Relaxed structures: Hf3Zr2C3N2

In Hf3Zr2C3N2, one C atom in 9 (site 3 of 3) was replaced by B or P. All runs used one cell of 30 atoms, in which the atoms and the lattice relaxed.

Hf3Zr2C3N2 (Cm), relaxed in r2SCAN (our DFT code):
{"group": "Cm", "cell": {"a": 5.659, "b": 3.269, "c": 13.499, "beta": 98.02}, "sites": [["C", "2a", 0.1011, 0, 0.3033], ["C", "2a", 0.1999, 0.5, 0.0994], ["C", "2a", 0.4006, 0.5, 0.7018], ["Hf", "2a", 0.0992, 0.5, 0.7981], ["Hf", "2a", 0.299, 0.5, 0.3975], ["Hf", "2a", 0.4001, 0, 0.2005], ["N", "2a", 0.2993, 0, 0.8975], ["N", "2a", 0.4992, 0, 0.4979], ["Zr", "2a", 0.001, 0, 0.0024], ["Zr", "2a", 0.2006, 0, 0.6015]]}

Hf3Zr2C3N2 (Cm), relaxed in PBEsol (our DFT code):
{"group": "Cm", "cell": {"a": 5.62, "b": 3.247, "c": 13.399, "beta": 98.04}, "sites": [["C", "2a", 0.0995, 0, 0.2984], ["C", "2a", 0.3001, 0, 0.9006], ["C", "2a", 0.3991, 0.5, 0.6971], ["Hf", "2a", 0.0999, 0.5, 0.7995], ["Hf", "2a", 0.2008, 0, 0.602], ["Hf", "2a", 0.4006, 0, 0.2015], ["N", "2a", 0.0006, 0.5, 0.5018], ["N", "2a", 0.2007, 0.5, 0.1022], ["Zr", "2a", 0.2996, 0.5, 0.3988], ["Zr", "2a", 0.4992, 0.5, 0.9981]]}

Hf3Zr2C3N2 (Cm), relaxed in SOGGA (VASP):
{"group": "Cm", "cell": {"a": 5.606, "b": 3.239, "c": 13.364, "beta": 98.04}, "sites": [["C", "2a", 0.0994, 0, 0.2983], ["C", "2a", 0.3001, 0, 0.9004], ["C", "2a", 0.399, 0.5, 0.697], ["Hf", "2a", 0.0998, 0.5, 0.7993], ["Hf", "2a", 0.2007, 0, 0.6018], ["Hf", "2a", 0.4005, 0, 0.2014], ["N", "2a", 0.0008, 0.5, 0.5022], ["N", "2a", 0.2008, 0.5, 0.1026], ["Zr", "2a", 0.2996, 0.5, 0.3989], ["Zr", "2a", 0.4992, 0.5, 0.9982]]}

Hf3Zr2C3N2 (Cm), relaxed in HSE06 (our DFT code):
{"group": "Cm", "cell": {"a": 5.647, "b": 3.262, "c": 13.467, "beta": 98.01}, "sites": [["C", "2a", 0.1011, 0, 0.3033], ["C", "2a", 0.1996, 0.5, 0.0986], ["C", "2a", 0.4005, 0.5, 0.7013], ["Hf", "2a", 0.0992, 0.5, 0.7981], ["Hf", "2a", 0.2991, 0.5, 0.3978], ["Hf", "2a", 0.4001, 0, 0.2003], ["N", "2a", 0.2994, 0, 0.898], ["N", "2a", 0.4995, 0, 0.4987], ["Zr", "2a", 0.0009, 0, 0.0022], ["Zr", "2a", 0.2006, 0, 0.6017]]}

B substituting for C (site 3 of 3) in Hf3Zr2C3N2 (Cm), 1 in 9, relaxed in r2SCAN (our DFT code):
30
Lattice="-4.9138 -2.837 -0.0013 4.9144 -2.8379 0.0007 1.6407 0.9473 13.4038" pbc="T T T"
N -3.275 -1.891 1.398
N -0.002 -1.893 1.398
N 3.277 -1.891 1.399
Hf 0.001 -3.783 2.711
Hf -1.638 -0.945 2.711
Hf 1.639 -0.946 2.709
C -1.639 -2.838 4.003
C 1.639 -2.834 4.003
C 0.003 -0.001 4.003
Zr -3.274 -1.891 5.34
Zr 0 -1.892 5.341
Zr 3.277 -1.891 5.342
N -0.001 -3.781 6.722
N -1.636 -0.948 6.722
N 1.642 -0.944 6.722
Hf -1.635 -2.836 8.073
Hf 1.641 -2.836 8.065
Hf 0.003 0.002 8.065
C 1.64 -4.728 9.319
C 0.003 -1.89 9.319
C 3.278 -1.891 9.32
Hf 0.026 -3.795 10.702
Hf 3.279 -3.755 10.702
Hf 1.617 -0.958 10.702
B -1.636 -2.836 12.066
C 1.64 -2.836 12.069
C 0.003 0.001 12.069
Zr 1.626 -4.72 13.385
Zr 0.016 -1.882 13.385
Zr 3.278 -1.907 13.386

B substituting for C (site 3 of 3) in Hf3Zr2C3N2 (Cm), 1 in 9, relaxed in PBEsol (our DFT code):
30
Lattice="-4.8791 -2.817 -0.0017 4.88 -2.8185 0.0008 1.6298 0.941 13.3038" pbc="T T T"
N -3.252 -1.878 1.38
N -0.001 -1.879 1.381
N 3.253 -1.878 1.382
Hf 0.001 -3.757 2.687
Hf -1.626 -0.938 2.687
Hf 1.627 -0.939 2.684
C -1.628 -2.818 3.976
C 1.628 -2.814 3.976
C 0.003 -0.001 3.976
Zr -3.251 -1.877 5.304
Zr 0.001 -1.878 5.305
Zr 3.255 -1.878 5.306
N -0.001 -3.754 6.669
N -1.624 -0.942 6.669
N 1.631 -0.937 6.669
Hf -1.623 -2.816 8.005
Hf 1.63 -2.816 7.996
Hf 0.003 0.002 7.996
C -3.25 -1.876 9.256
C 0.003 -1.877 9.257
C 3.256 -1.877 9.258
Hf 0.03 -3.771 10.619
Hf 3.257 -3.725 10.619
Hf 1.603 -0.953 10.619
B -1.623 -2.816 11.974
C 1.63 -2.816 11.978
C 0.003 0.001 11.978
Zr 0.022 -1.866 13.296
Zr 3.256 -1.9 13.297
Zr 6.49 -1.866 13.298

B substituting for C (site 3 of 3) in Hf3Zr2C3N2 (Cm), 1 in 9, relaxed in SOGGA (VASP):
30
Lattice="-4.8667 -2.8098 -0.0017 4.8676 -2.8114 0.0009 1.6257 0.9386 13.2687" pbc="T T T"
N -3.244 -1.874 1.381
N -0.001 -1.874 1.382
N 3.245 -1.874 1.383
Hf 0.001 -3.747 2.678
Hf -1.622 -0.936 2.678
Hf 1.623 -0.937 2.675
C -1.623 -2.811 3.963
C 1.623 -2.807 3.963
C 0.003 -0.001 3.963
Zr -3.243 -1.873 5.291
Zr 0.001 -1.873 5.292
Zr 3.247 -1.873 5.293
N -0.001 -3.744 6.656
N -1.62 -0.939 6.656
N 1.627 -0.935 6.656
Hf -1.619 -2.809 7.98
Hf 1.626 -2.809 7.971
Hf 0.003 0.002 7.971
C -3.242 -1.872 9.23
C 0.003 -1.872 9.231
C 3.248 -1.872 9.232
Hf 0.031 -3.762 10.588
Hf 3.248 -3.714 10.589
Hf 1.598 -0.951 10.588
B -1.619 -2.809 11.943
C 1.626 -2.809 11.944
C 0.003 0.001 11.944
Zr 0.023 -1.86 13.264
Zr 3.248 -1.896 13.265
Zr 6.472 -1.861 13.265

B substituting for C (site 3 of 3) in Hf3Zr2C3N2 (Cm), 1 in 9, relaxed in HSE06 (our DFT code):
30
Lattice="-4.9046 -2.8317 -0.0009 4.9053 -2.8328 0.0005 1.6368 0.945 13.3718" pbc="T T T"
N -3.269 -1.888 1.389
N -0.002 -1.889 1.39
N 3.271 -1.888 1.39
Hf 0.001 -3.777 2.704
Hf -1.635 -0.943 2.704
Hf 1.635 -0.944 2.702
C -1.637 -2.833 4.001
C 1.636 -2.829 4
C 0.003 -0.001 4
Zr -3.268 -1.887 5.326
Zr 0 -1.888 5.327
Zr 3.271 -1.887 5.327
N -0.001 -3.774 6.696
N -1.634 -0.947 6.696
N 1.639 -0.942 6.695
Hf -1.633 -2.831 8.049
Hf 1.638 -2.831 8.041
Hf 0.002 0.002 8.041
C -3.268 -1.887 9.296
C 0.003 -1.887 9.297
C 3.272 -1.888 9.297
Hf 0.025 -3.789 10.679
Hf 3.272 -3.749 10.68
Hf 1.614 -0.957 10.68
B -1.633 -2.831 12.046
C 1.637 -2.831 12.05
C 0.002 0 12.05
Zr 1.622 -4.711 13.356
Zr 0.016 -1.879 13.356
Zr 3.271 -1.905 13.357

P substituting for C (site 3 of 3) in Hf3Zr2C3N2 (Cm), 1 in 9, relaxed in r2SCAN (our DFT code):
30
Lattice="-4.9507 -2.8583 0.0042 4.9509 -2.8586 -0.0021 1.6418 0.9479 13.4615" pbc="T T T"
Zr 1.652 -2.994 0.062
Zr -1.53 -2.789 0.06
Zr 4.834 -2.789 0.06
N -3.301 -1.909 1.433
N 0.002 -1.905 1.432
N 3.297 -1.904 1.429
Hf 1.647 -0.955 2.722
Hf -0.004 -3.813 2.771
Hf -1.654 -0.955 2.771
C -1.65 -2.858 4.038
C 1.648 -2.863 4.034
C 4.945 -2.859 4.032
Zr -3.3 -1.912 5.366
Zr -0.001 -1.906 5.364
Zr 3.295 -1.902 5.362
N 0 -3.817 6.746
N 3.296 -3.809 6.744
N 1.642 -0.958 6.74
Hf -1.656 -2.862 8.086
Hf 1.643 -2.863 8.056
Hf -0.007 -0.004 8.056
C -3.299 -1.913 9.334
C -0.012 -1.913 9.331
C 3.294 -1.901 9.33
Hf 0.09 -3.871 10.683
Hf 3.294 -3.704 10.681
Hf 1.547 -1.012 10.681
P -1.657 -2.862 12.122
C 1.643 -2.862 12.117
C -0.007 -0.004 12.117

P substituting for C (site 3 of 3) in Hf3Zr2C3N2 (Cm), 1 in 9, relaxed in PBEsol (our DFT code):
30
Lattice="-4.9164 -2.8385 0.0037 4.9165 -2.8387 -0.0019 1.6312 0.9418 13.3594" pbc="T T T"
Zr 1.641 -2.968 0.071
Zr -1.525 -2.773 0.069
Zr 4.805 -2.773 0.069
N -3.278 -1.9 1.419
N 0.005 -1.89 1.418
N 3.271 -1.889 1.415
Hf -0.003 -3.786 2.744
Hf -1.642 -0.948 2.744
Hf 1.636 -0.948 2.7
C -1.639 -2.838 4.011
C 1.636 -2.843 4.008
C 4.911 -2.838 4.006
Zr -3.278 -1.898 5.33
Zr -0.002 -1.893 5.328
Zr 3.273 -1.89 5.326
N 0 -3.79 6.689
N 3.274 -3.782 6.687
N 1.632 -0.95 6.684
Hf -1.644 -2.842 8.012
Hf 1.633 -2.843 7.988
Hf -0.007 -0.003 7.988
C -3.273 -1.901 9.268
C -0.015 -1.901 9.265
C 3.272 -1.884 9.264
Hf 0.088 -3.843 10.599
Hf 3.272 -3.679 10.597
Hf 1.539 -1.004 10.597
P -1.645 -2.842 12.029
C 1.632 -2.842 12.026
C -0.006 -0.004 12.026

P substituting for C (site 3 of 3) in Hf3Zr2C3N2 (Cm), 1 in 9, relaxed in SOGGA (VASP):
30
Lattice="-4.9029 -2.8307 0.0037 4.903 -2.8309 -0.0018 1.6268 0.9392 13.3247" pbc="T T T"
Zr 1.636 -2.958 0.072
Zr -1.522 -2.766 0.071
Zr 4.794 -2.766 0.07
N -3.269 -1.896 1.422
N 0.006 -1.884 1.421
N 3.261 -1.883 1.418
Hf -0.003 -3.776 2.734
Hf -1.637 -0.946 2.734
Hf 1.632 -0.945 2.693
C -1.634 -2.831 3.999
C 1.632 -2.835 3.995
C 4.898 -2.831 3.993
Zr -3.269 -1.892 5.318
Zr -0.002 -1.888 5.316
Zr 3.264 -1.885 5.314
N 0 -3.779 6.677
N 3.265 -3.772 6.675
N 1.627 -0.948 6.671
Hf -1.64 -2.834 7.986
Hf 1.628 -2.835 7.964
Hf -0.006 -0.003 7.964
C -3.263 -1.897 9.242
C -0.016 -1.896 9.24
C 3.263 -1.878 9.239
Hf 0.088 -3.832 10.569
Hf 3.263 -3.67 10.567
Hf 1.535 -1.001 10.567
P -1.641 -2.834 11.997
C 1.628 -2.834 11.992
C -0.006 -0.004 11.992

P substituting for C (site 3 of 3) in Hf3Zr2C3N2 (Cm), 1 in 9, relaxed in HSE06 (our DFT code):
30
Lattice="-4.9407 -2.8525 0.0045 4.9407 -2.8525 -0.0023 1.6377 0.9455 13.4287" pbc="T T T"
Zr 1.649 -2.99 0.065
Zr -1.525 -2.782 0.063
Zr 4.822 -2.782 0.062
N -3.294 -1.904 1.422
N 0.001 -1.901 1.421
N 3.292 -1.9 1.418
Hf 1.643 -0.953 2.714
Hf -0.005 -3.805 2.764
Hf -1.651 -0.954 2.764
C -1.647 -2.853 4.035
C 1.644 -2.857 4.031
C 4.935 -2.853 4.029
Zr -0.002 -1.903 5.348
Zr 3.288 -1.898 5.346
Zr -3.294 -1.909 5.351
N -0.001 -3.809 6.72
N 3.289 -3.801 6.718
N 1.639 -0.956 6.713
Hf 1.64 -2.857 8.034
Hf -0.008 -0.004 8.034
Hf -1.654 -2.856 8.063
C -3.293 -1.91 9.313
C -0.013 -1.909 9.309
C 3.287 -1.897 9.308
Hf 0.088 -3.863 10.661
Hf 3.287 -3.697 10.658
Hf 1.544 -1.01 10.658
P -1.655 -2.857 12.102
C 1.639 -2.857 12.099
C -0.007 -0.005 12.099
